Relaxed structures: Hg3Zn3S5Se

In Hg3Zn3S5Se, every Hg atom was replaced by Cd or Pb. Each began in the structure of Hg3Zn3S5Se, and the atoms and the lattice relaxed within its symmetry.

Cd3Zn3S5Se (P3m1), relaxed in PBEsol (VASP):
{"group": "P3m1", "cell": {"a": 3.963, "c": 19.795}, "sites": [["Cd", "1b", "1/3", "2/3", 0.6674], ["Cd", "1c", "2/3", "1/3", 0.1717], ["Cd", "1c", "2/3", "1/3", 0.8432], ["S", "1a", 0, 0, 0.1221], ["S", "1b", "1/3", "2/3", 0.4509], ["S", "1b", "1/3", "2/3", 0.7932], ["S", "1c", "2/3", "1/3", 0.2987], ["S", "1c", "2/3", "1/3", 0.9703], ["Se", "1a", 0, 0, 0.6083], ["Zn", "1a", 0, 0, 0.0052], ["Zn", "1a", 0, 0, 0.4853], ["Zn", "1b", "1/3", "2/3", 0.3337]]}

Pb3Zn3S5Se (P3m1), held on the lattice of Hg3Zn3S5Se, relaxed in PBEsol (VASP):
{"group": "P3m1", "cell": {"a": 3.971, "c": 19.974}, "sites": [["Pb", "1b", "1/3", "2/3", 0.6552], ["Pb", "1c", "2/3", "1/3", 0.1819], ["Pb", "1c", "2/3", "1/3", 0.8564], ["S", "1a", 0, 0, 0.1177], ["S", "1b", "1/3", "2/3", 0.4489], ["S", "1b", "1/3", "2/3", 0.7901], ["S", "1c", "2/3", "1/3", 0.3219], ["S", "1c", "2/3", "1/3", 0.9957], ["Se", "1a", 0, 0, 0.5807], ["Zn", "1a", 0, 0, 0.0047], ["Zn", "1a", 0, 0, 0.4619], ["Zn", "1b", "1/3", "2/3", 0.3349]]}
